Relaxed structures: HfTa5N6

In HfTa5N6, one N atom in 24 (site 3 of 3) was replaced by B, C or P. All runs used one cell of 48 atoms, in which the atoms and the lattice relaxed.

HfTa5N6 (P-3m1), relaxed in HISS:
{"group": "P-3m1", "cell": {"a": 2.914, "c": 17.528}, "sites": [["Hf", "1a", 0, 0, 0], ["N", "2d", "1/3", "2/3", 0.2515], ["N", "2d", "1/3", "2/3", 0.583], ["N", "2d", "1/3", "2/3", 0.9125], ["Ta", "1b", 0, 0, 0.5], ["Ta", "2c", 0, 0, 0.1675], ["Ta", "2c", 0, 0, 0.3337]]}

B substituting for N (site 3 of 3) in HfTa5N6 (P-3m1), 1 in 24, relaxed in r2SCAN:
{"group": "P3m1", "cell": {"a": 5.894, "c": 17.588}, "sites": [["B", "1a", 0, 0, 0.583], ["Hf", "1c", "2/3", "1/3", 0.9999], ["Hf", "3d", 0.1666, 0.3332, 0.9999], ["N", "1a", 0, 0, 0.2474], ["N", "1a", 0, 0, 0.9155], ["N", "1b", "1/3", "2/3", 0.0852], ["N", "1b", "1/3", "2/3", 0.4114], ["N", "1b", "1/3", "2/3", 0.7547], ["N", "3d", 0.0002, 0.5001, 0.583], ["N", "3d", 0.0003, 0.5002, 0.9121], ["N", "3d", 0.3328, 0.1664, 0.088], ["N", "3d", 0.3346, 0.1673, 0.4172], ["N", "3d", 0.3348, 0.1674, 0.7481], ["N", "3d", 0.5001, 0.0003, 0.2524], ["Ta", "1c", "2/3", "1/3", 0.1677], ["Ta", "1c", "2/3", "1/3", 0.3343], ["Ta", "1c", "2/3", "1/3", 0.5009], ["Ta", "1c", "2/3", "1/3", 0.6654], ["Ta", "1c", "2/3", "1/3", 0.8323], ["Ta", "3d", 0.1616, 0.3233, 0.8328], ["Ta", "3d", 0.1627, 0.3255, 0.3334], ["Ta", "3d", 0.1694, 0.3388, 0.6665], ["Ta", "3d", 0.1694, 0.3389, 0.4999], ["Ta", "3d", 0.1713, 0.3426, 0.1674]]}

B substituting for N (site 3 of 3) in HfTa5N6 (P-3m1), 1 in 24, relaxed in PBEsol:
{"group": "P3m1", "cell": {"a": 5.859, "c": 17.541}, "sites": [["B", "1a", 0, 0, 0.583], ["Hf", "1c", "2/3", "1/3", 0.9998], ["Hf", "3d", 0.1667, 0.3334, 0], ["N", "1a", 0, 0, 0.2506], ["N", "1a", 0, 0, 0.9136], ["N", "1b", "1/3", "2/3", 0.0874], ["N", "1b", "1/3", "2/3", 0.4134], ["N", "1b", "1/3", "2/3", 0.7523], ["N", "3d", 0.0002, 0.5001, 0.2515], ["N", "3d", 0.0002, 0.5001, 0.9124], ["N", "3d", 0.0005, 0.5003, 0.583], ["N", "3d", 0.3334, 0.1667, 0.0875], ["N", "3d", 0.334, 0.167, 0.4168], ["N", "3d", 0.334, 0.167, 0.7486], ["Ta", "1c", "2/3", "1/3", 0.1676], ["Ta", "1c", "2/3", "1/3", 0.334], ["Ta", "1c", "2/3", "1/3", 0.5007], ["Ta", "1c", "2/3", "1/3", 0.6655], ["Ta", "1c", "2/3", "1/3", 0.8323], ["Ta", "3d", 0.1653, 0.3305, 0.8328], ["Ta", "3d", 0.1659, 0.3319, 0.3335], ["Ta", "3d", 0.1669, 0.3338, 0.1674], ["Ta", "3d", 0.1688, 0.3376, 0.6666], ["Ta", "3d", 0.1689, 0.3378, 0.4998]]}

B substituting for N (site 3 of 3) in HfTa5N6 (P-3m1), 1 in 24, relaxed in HSE06:
{"group": "P3m1", "cell": {"a": 5.878, "c": 17.537}, "sites": [["B", "1a", 0, 0, 0.5829], ["Hf", "1c", "2/3", "1/3", 0.9999], ["Hf", "3d", 0.1666, 0.3332, 0.9999], ["N", "1a", 0, 0, 0.2485], ["N", "1a", 0, 0, 0.9147], ["N", "1b", "1/3", "2/3", 0.0859], ["N", "1b", "1/3", "2/3", 0.4122], ["N", "1b", "1/3", "2/3", 0.7535], ["N", "3d", 0.0002, 0.5001, 0.583], ["N", "3d", 0.0003, 0.5002, 0.9121], ["N", "3d", 0.333, 0.1665, 0.088], ["N", "3d", 0.3347, 0.1673, 0.417], ["N", "3d", 0.3349, 0.1674, 0.7483], ["N", "3d", 0.5001, 0.0002, 0.2522], ["Ta", "1c", "2/3", "1/3", 0.1678], ["Ta", "1c", "2/3", "1/3", 0.3343], ["Ta", "1c", "2/3", "1/3", 0.5009], ["Ta", "1c", "2/3", "1/3", 0.6654], ["Ta", "1c", "2/3", "1/3", 0.8323], ["Ta", "3d", 0.1627, 0.3253, 0.8327], ["Ta", "3d", 0.1638, 0.3276, 0.3334], ["Ta", "3d", 0.1691, 0.3382, 0.6665], ["Ta", "3d", 0.1693, 0.3386, 0.4999], ["Ta", "3d", 0.1705, 0.3409, 0.1676]]}

B substituting for N (site 3 of 3) in HfTa5N6 (P-3m1), 1 in 24, relaxed in HISS:
{"group": "P3m1", "cell": {"a": 5.87, "c": 17.447}, "sites": [["B", "1a", 0, 0, 0.583], ["Hf", "1c", "2/3", "1/3", 0.9999], ["Hf", "3d", 0.1666, 0.3333, 0.9999], ["N", "1a", 0, 0, 0.2464], ["N", "1a", 0, 0, 0.9163], ["N", "1b", "1/3", "2/3", 0.0844], ["N", "1b", "1/3", "2/3", 0.4108], ["N", "1b", "1/3", "2/3", 0.7548], ["N", "3d", 0.0002, 0.5001, 0.5831], ["N", "3d", 0.0003, 0.5002, 0.912], ["N", "3d", 0.333, 0.1665, 0.0883], ["N", "3d", 0.3354, 0.1677, 0.4171], ["N", "3d", 0.3359, 0.168, 0.7479], ["N", "3d", 0.5005, 0.001, 0.2529], ["Ta", "1c", "2/3", "1/3", 0.1678], ["Ta", "1c", "2/3", "1/3", 0.3343], ["Ta", "1c", "2/3", "1/3", 0.5011], ["Ta", "1c", "2/3", "1/3", 0.6652], ["Ta", "1c", "2/3", "1/3", 0.8324], ["Ta", "3d", 0.1598, 0.3196, 0.8327], ["Ta", "3d", 0.1612, 0.3223, 0.3333], ["Ta", "3d", 0.1695, 0.3391, 0.6665], ["Ta", "3d", 0.1699, 0.3399, 0.4999], ["Ta", "3d", 0.1736, 0.3472, 0.1675]]}

C substituting for N (site 3 of 3) in HfTa5N6 (P-3m1), 1 in 24, relaxed in r2SCAN:
{"group": "P3m1", "cell": {"a": 5.874, "c": 17.617}, "sites": [["C", "1a", 0, 0, 0.5831], ["Hf", "1c", "2/3", "1/3", 0.9999], ["Hf", "3d", 0.1667, 0.3334, 0.9999], ["N", "1a", 0, 0, 0.251], ["N", "1a", 0, 0, 0.9133], ["N", "1b", "1/3", "2/3", 0.0871], ["N", "1b", "1/3", "2/3", 0.4153], ["N", "1b", "1/3", "2/3", 0.7502], ["N", "3d", 0.0001, 0.5, 0.2517], ["N", "3d", 0.0001, 0.5, 0.5831], ["N", "3d", 0.0002, 0.5001, 0.9125], ["N", "3d", 0.3333, 0.1666, 0.0873], ["N", "3d", 0.3334, 0.1667, 0.4169], ["N", "3d", 0.3336, 0.1668, 0.7483], ["Ta", "1c", "2/3", "1/3", 0.1676], ["Ta", "1c", "2/3", "1/3", 0.3339], ["Ta", "1c", "2/3", "1/3", 0.5005], ["Ta", "1c", "2/3", "1/3", 0.6658], ["Ta", "1c", "2/3", "1/3", 0.8324], ["Ta", "3d", 0.1659, 0.3317, 0.8325], ["Ta", "3d", 0.1663, 0.3326, 0.3338], ["Ta", "3d", 0.1665, 0.333, 0.5005], ["Ta", "3d", 0.1666, 0.3331, 0.6659], ["Ta", "3d", 0.1671, 0.3341, 0.1675]]}

C substituting for N (site 3 of 3) in HfTa5N6 (P-3m1), 1 in 24, relaxed in PBEsol:
{"group": "P3m1", "cell": {"a": 5.845, "c": 17.544}, "sites": [["C", "1a", 0, 0, 0.583], ["Hf", "1c", "2/3", "1/3", 0.9999], ["Hf", "3d", 0.1667, 0.3334, 0.9999], ["N", "1a", 0, 0, 0.2514], ["N", "1a", 0, 0, 0.9128], ["N", "1b", "1/3", "2/3", 0.0875], ["N", "1b", "1/3", "2/3", 0.4155], ["N", "1b", "1/3", "2/3", 0.7498], ["N", "3d", 0.0001, 0.5, 0.9125], ["N", "3d", 0.0001, 0.5, 0.2517], ["N", "3d", 0.3333, 0.1667, 0.4169], ["N", "3d", 0.3334, 0.1667, 0.0875], ["N", "3d", 0.3334, 0.1667, 0.7484], ["N", "3d", 0.5, 0, 0.583], ["Ta", "1c", "2/3", "1/3", 0.1676], ["Ta", "1c", "2/3", "1/3", 0.3339], ["Ta", "1c", "2/3", "1/3", 0.5005], ["Ta", "1c", "2/3", "1/3", 0.6658], ["Ta", "1c", "2/3", "1/3", 0.8323], ["Ta", "3d", 0.1665, 0.3329, 0.8325], ["Ta", "3d", 0.1666, 0.3332, 0.6659], ["Ta", "3d", 0.1666, 0.3332, 0.3338], ["Ta", "3d", 0.1666, 0.3333, 0.5004], ["Ta", "3d", 0.1667, 0.3334, 0.1676]]}

C substituting for N (site 3 of 3) in HfTa5N6 (P-3m1), 1 in 24, relaxed in HSE06:
{"group": "P3m1", "cell": {"a": 5.86, "c": 17.552}, "sites": [["C", "1a", 0, 0, 0.5832], ["Hf", "1c", "2/3", "1/3", 0.9998], ["Hf", "3d", 0.1667, 0.3334, 0.9999], ["N", "1a", 0, 0, 0.2513], ["N", "1a", 0, 0, 0.9133], ["N", "1b", "1/3", "2/3", 0.0872], ["N", "1b", "1/3", "2/3", 0.4155], ["N", "1b", "1/3", "2/3", 0.75], ["N", "3d", 0, 0.5, 0.5831], ["N", "3d", 0.0002, 0.5001, 0.9124], ["N", "3d", 0.3332, 0.1666, 0.0875], ["N", "3d", 0.3334, 0.1667, 0.4168], ["N", "3d", 0.3337, 0.1668, 0.7481], ["N", "3d", 0.5, 0, 0.2519], ["Ta", "1c", "2/3", "1/3", 0.1677], ["Ta", "1c", "2/3", "1/3", 0.334], ["Ta", "1c", "2/3", "1/3", 0.5005], ["Ta", "1c", "2/3", "1/3", 0.6657], ["Ta", "1c", "2/3", "1/3", 0.8322], ["Ta", "3d", 0.1656, 0.3311, 0.8324], ["Ta", "3d", 0.1664, 0.3328, 0.3338], ["Ta", "3d", 0.1665, 0.333, 0.5005], ["Ta", "3d", 0.1667, 0.3333, 0.6658], ["Ta", "3d", 0.1672, 0.3345, 0.1677]]}

P substituting for N (site 3 of 3) in HfTa5N6 (P-3m1), 1 in 24, relaxed in r2SCAN:
{"group": "P3m1", "cell": {"a": 5.917, "c": 17.691}, "sites": [["Hf", "1c", "2/3", "1/3", 0.0005], ["Hf", "3d", 0.1669, 0.3337, 0.0008], ["N", "1a", 0, 0, 0.2447], ["N", "1a", 0, 0, 0.9179], ["N", "1b", "1/3", "2/3", 0.0846], ["N", "1b", "1/3", "2/3", 0.4061], ["N", "1b", "1/3", "2/3", 0.7596], ["N", "3d", 0.0006, 0.5003, 0.9131], ["N", "3d", 0.3329, 0.1665, 0.0882], ["N", "3d", 0.3365, 0.1682, 0.4156], ["N", "3d", 0.3373, 0.1686, 0.7496], ["N", "3d", 0.5006, 0.0012, 0.2517], ["N", "3d", 0.5016, 0.0031, 0.5831], ["P", "1a", 0, 0, 0.5829], ["Ta", "1c", "2/3", "1/3", 0.1673], ["Ta", "1c", "2/3", "1/3", 0.333], ["Ta", "1c", "2/3", "1/3", 0.5001], ["Ta", "1c", "2/3", "1/3", 0.6663], ["Ta", "1c", "2/3", "1/3", 0.8337], ["Ta", "3d", 0.1589, 0.3178, 0.835], ["Ta", "3d", 0.1593, 0.3186, 0.331], ["Ta", "3d", 0.1733, 0.3466, 0.1667], ["Ta", "3d", 0.1772, 0.3544, 0.671], ["Ta", "3d", 0.1776, 0.3552, 0.4953]]}

P substituting for N (site 3 of 3) in HfTa5N6 (P-3m1), 1 in 24, relaxed in PBEsol:
{"group": "P3m1", "cell": {"a": 5.875, "c": 17.663}, "sites": [["Hf", "1c", "2/3", "1/3", 0.0003], ["Hf", "3d", 0.1669, 0.3338, 0.0008], ["N", "1a", 0, 0, 0.2484], ["N", "1a", 0, 0, 0.9161], ["N", "1b", "1/3", "2/3", 0.087], ["N", "1b", "1/3", "2/3", 0.4089], ["N", "1b", "1/3", "2/3", 0.757], ["N", "3d", 0.0003, 0.5001, 0.9134], ["N", "3d", 0.3333, 0.1667, 0.0875], ["N", "3d", 0.3353, 0.1676, 0.4149], ["N", "3d", 0.3359, 0.168, 0.7503], ["N", "3d", 0.5002, 0.0003, 0.2506], ["N", "3d", 0.5009, 0.0018, 0.5829], ["P", "1a", 0, 0, 0.583], ["Ta", "1c", "2/3", "1/3", 0.1671], ["Ta", "1c", "2/3", "1/3", 0.3328], ["Ta", "1c", "2/3", "1/3", 0.5002], ["Ta", "1c", "2/3", "1/3", 0.6661], ["Ta", "1c", "2/3", "1/3", 0.8335], ["Ta", "3d", 0.1625, 0.3249, 0.8351], ["Ta", "3d", 0.1635, 0.3271, 0.3312], ["Ta", "3d", 0.1681, 0.3361, 0.1666], ["Ta", "3d", 0.1752, 0.3505, 0.6712], ["Ta", "3d", 0.1755, 0.351, 0.4952]]}

P substituting for N (site 3 of 3) in HfTa5N6 (P-3m1), 1 in 24, relaxed in HSE06:
{"group": "P3m1", "cell": {"a": 5.899, "c": 17.651}, "sites": [["Hf", "1c", "2/3", "1/3", 0.0005], ["Hf", "3d", 0.1668, 0.3336, 0.0008], ["N", "1a", 0, 0, 0.2458], ["N", "1a", 0, 0, 0.9171], ["N", "1b", "1/3", "2/3", 0.0852], ["N", "1b", "1/3", "2/3", 0.4073], ["N", "1b", "1/3", "2/3", 0.7585], ["N", "3d", 0.0004, 0.5002, 0.9131], ["N", "3d", 0.333, 0.1665, 0.0882], ["N", "3d", 0.3363, 0.1681, 0.4155], ["N", "3d", 0.3372, 0.1686, 0.7497], ["N", "3d", 0.5006, 0.0012, 0.2515], ["N", "3d", 0.5015, 0.003, 0.583], ["P", "1a", 0, 0, 0.5829], ["Ta", "1c", "2/3", "1/3", 0.1672], ["Ta", "1c", "2/3", "1/3", 0.3329], ["Ta", "1c", "2/3", "1/3", 0.5002], ["Ta", "1c", "2/3", "1/3", 0.6662], ["Ta", "1c", "2/3", "1/3", 0.8336], ["Ta", "3d", 0.1596, 0.3193, 0.8349], ["Ta", "3d", 0.1604, 0.3208, 0.3311], ["Ta", "3d", 0.1724, 0.3448, 0.1668], ["Ta", "3d", 0.1767, 0.3534, 0.671], ["Ta", "3d", 0.1771, 0.3542, 0.4953]]}

P substituting for N (site 3 of 3) in HfTa5N6 (P-3m1), 1 in 24, relaxed in HISS:
{"group": "P3m1", "cell": {"a": 5.889, "c": 17.565}, "sites": [["Hf", "1c", "2/3", "1/3", 0.0005], ["Hf", "3d", 0.1669, 0.3337, 0.0008], ["N", "1a", 0, 0, 0.2445], ["N", "1a", 0, 0, 0.9179], ["N", "1b", "1/3", "2/3", 0.0845], ["N", "1b", "1/3", "2/3", 0.4063], ["N", "1b", "1/3", "2/3", 0.7597], ["N", "3d", 0.0004, 0.5002, 0.9129], ["N", "3d", 0.3331, 0.1665, 0.0884], ["N", "3d", 0.337, 0.1685, 0.4158], ["N", "3d", 0.338, 0.169, 0.7495], ["N", "3d", 0.5009, 0.0018, 0.2519], ["N", "3d", 0.5018, 0.0037, 0.583], ["P", "1a", 0, 0, 0.5829], ["Ta", "1c", "2/3", "1/3", 0.1673], ["Ta", "1c", "2/3", "1/3", 0.333], ["Ta", "1c", "2/3", "1/3", 0.5002], ["Ta", "1c", "2/3", "1/3", 0.6662], ["Ta", "1c", "2/3", "1/3", 0.8337], ["Ta", "3d", 0.158, 0.3161, 0.8349], ["Ta", "3d", 0.1586, 0.3173, 0.331], ["Ta", "3d", 0.1741, 0.3482, 0.1668], ["Ta", "3d", 0.1778, 0.3555, 0.6709], ["Ta", "3d", 0.1781, 0.3562, 0.4953]]}
